Relaxed structures: OsCl4

In OsCl4, every Os atom was replaced by Mo or Re. Each began in the structure of OsCl4, and the atoms and the lattice relaxed within its symmetry.

OsCl4 (Cmmm), spin-polarized, relaxed in rev-vdW-DF2 (VASP):
{"group": "Cmmm", "cell": {"a": 7.949, "b": 8.11, "c": 3.593}, "sites": [["Cl", "4g", 0.2139, 0.5, 0], ["Cl", "4j", 0, 0.1932, 0.5], ["Os", "2a", 0, 0, 0]]}

OsCl4 (Cmmm), spin-polarized, relaxed in r2SCAN+rVV10 (VASP):
{"group": "Cmmm", "cell": {"a": 7.916, "b": 8.178, "c": 3.586}, "sites": [["Cl", "4g", 0.2141, 0.5, 0], ["Cl", "4j", 0, 0.1915, 0.5], ["Os", "2a", 0, 0, 0]]}

MoCl4 (Cmmm), spin-polarized, unstable to distortion according to a learned potential, relaxed in rev-vdW-DF2 (VASP):
{"group": "Cmmm", "cell": {"a": 8.016, "b": 8.757, "c": 3.268}, "sites": [["Cl", "4g", 0.2142, 0.5, 0], ["Cl", "4j", 0, 0.2059, 0.5], ["Mo", "2a", 0, 0, 0]]}

MoCl4 (Cmmm), spin-polarized, unstable to distortion according to a learned potential, relaxed in BEEF-vdW (VASP):
{"group": "Cmmm", "cell": {"a": 8.351, "b": 9.167, "c": 3.512}, "sites": [["Cl", "4g", 0.2235, 0.5, 0], ["Cl", "4j", 0, 0.1898, 0.5], ["Mo", "2a", 0, 0, 0]]}

ReCl4 (Cmmm), spin-polarized, unstable to distortion according to a learned potential, relaxed in rev-vdW-DF2 (VASP):
{"group": "Cmmm", "cell": {"a": 7.949, "b": 8.94, "c": 3.152}, "sites": [["Cl", "4g", 0.2114, 0.5, 0], ["Cl", "4j", 0, 0.2031, 0.5], ["Re", "2a", 0, 0, 0]]}

ReCl4 (Cmmm), spin-polarized, unstable to distortion according to a learned potential, relaxed in BEEF-vdW (VASP):
{"group": "Cmmm", "cell": {"a": 8.324, "b": 9.231, "c": 3.415}, "sites": [["Cl", "4g", 0.2217, 0.5, 0], ["Cl", "4j", 0, 0.1875, 0.5], ["Re", "2a", 0, 0, 0]]}

ReCl4 (Cmmm), spin-polarized, unstable to distortion according to a learned potential, relaxed in r2SCAN+rVV10 (VASP) (doubtful: it relaxed to a cell whose proportions differ from the given one's by over 8%):
{"group": "Cmmm", "cell": {"a": 7.992, "b": 8.641, "c": 3.371}, "sites": [["Cl", "4g", 0.212, 0.5, 0], ["Cl", "4j", 0, 0.1987, 0.5], ["Re", "2a", 0, 0, 0]]}
